Relaxed structures: CaSn2Se3

Shear strain was applied to CaSn2Se3 between [001] and [010]. The strain is the decrease of the right angle between them, in hundredths of a radian. Indices refer to the conventional cell of the ordered crystal (Immm). On the cubic axes of the simpler crystal in which Ca and Sn aren't told apart, [001] is of the type <110> and [010] is of the type <100>. Only the atoms relaxed in the strained cells.

CaSn2Se3 (Immm), relaxed in HSE06 (our DFT code):
{"group": "Immm", "cell": {"a": 4.25, "b": 5.997, "c": 12.803}, "sites": [["Ca", "2a", 0, 0, 0], ["Se", "2d", 0, 0.5, 0], ["Se", "4j", 0, 0.5, 0.3367], ["Sn", "4i", 0, 0, 0.3343]]}

CaSn2Se3 (Immm), relaxed in LDA (CP2K):
{"group": "Immm", "cell": {"a": 4.165, "b": 5.885, "c": 12.553}, "sites": [["Ca", "2a", 0, 0, 0], ["Se", "2d", 0, 0.5, 0], ["Se", "4j", 0, 0.5, 0.3363], ["Sn", "4i", 0, 0, 0.334]]}

CaSn2Se3 (Immm), +0.75% shear strain between [001] and [010], relaxed in PBEsol (our DFT code):
{"group": "C2/m", "cell": {"a": 13.94, "b": 4.2, "c": 5.934, "beta": 114.77}, "sites": [["Ca", "2a", 0, 0, 0], ["Se", "2c", 0, 0, 0.5], ["Se", "4i", 0.1635, 0.5, 0.1638], ["Sn", "4i", 0.1659, 0.5, 0.6658]]}

CaSn2Se3 (Immm), +0.75% shear strain between [001] and [010], relaxed in LDA (CP2K):
{"group": "C2/m", "cell": {"a": 13.822, "b": 4.166, "c": 5.885, "beta": 114.77}, "sites": [["Ca", "2a", 0, 0, 0], ["Se", "2c", 0, 0, 0.5], ["Se", "4i", 0.1637, 0.5, 0.1642], ["Sn", "4i", 0.166, 0.5, 0.666]]}

CaSn2Se3 (Immm), +1.5% shear strain between [001] and [010], relaxed in PBEsol (our DFT code):
{"group": "C2/m", "cell": {"a": 13.9, "b": 4.2, "c": 5.935, "beta": 114.41}, "sites": [["Ca", "2a", 0, 0, 0], ["Se", "2c", 0, 0, 0.5], ["Se", "4i", 0.1635, 0.5, 0.1643], ["Sn", "4i", 0.1659, 0.5, 0.6656]]}

CaSn2Se3 (Immm), +1.5% shear strain between [001] and [010], relaxed in LDA (CP2K):
{"group": "C2/m", "cell": {"a": 13.782, "b": 4.166, "c": 5.885, "beta": 114.41}, "sites": [["Ca", "2a", 0, 0, 0], ["Se", "2c", 0, 0, 0.5], ["Se", "4i", 0.1637, 0.5, 0.1645], ["Sn", "4i", 0.166, 0.5, 0.6659]]}

CaSn2Se3 (Immm), +2.25% shear strain between [001] and [010], relaxed in PBEsol (our DFT code):
{"group": "C2/m", "cell": {"a": 13.86, "b": 4.2, "c": 5.935, "beta": 114.06}, "sites": [["Ca", "2a", 0, 0, 0], ["Se", "2c", 0, 0, 0.5], ["Se", "4i", 0.1635, 0.5, 0.1647], ["Sn", "4i", 0.1659, 0.5, 0.6655]]}

CaSn2Se3 (Immm), +2.25% shear strain between [001] and [010], relaxed in HSE06 (our DFT code) (doubtful: the cells may differ in a second way, such as a distortion that only some of them made, so their differences needn't come from the stated change):
{"group": "C2/m", "cell": {"a": 14.012, "b": 4.25, "c": 5.999, "beta": 114.05}, "sites": [["Ca", "2a", 0, 0, 0], ["Se", "2c", 0, 0, 0.5], ["Se", "4i", 0.1636, 0.5, 0.1745], ["Sn", "4i", 0.165, 0.5, 0.6575]]}

CaSn2Se3 (Immm), +2.25% shear strain between [001] and [010], relaxed in LDA (CP2K):
{"group": "C2/m", "cell": {"a": 13.743, "b": 4.166, "c": 5.885, "beta": 114.06}, "sites": [["Ca", "2a", 0, 0, 0], ["Se", "2c", 0, 0, 0.5], ["Se", "4i", 0.1637, 0.5, 0.1649], ["Sn", "4i", 0.166, 0.5, 0.6658]]}
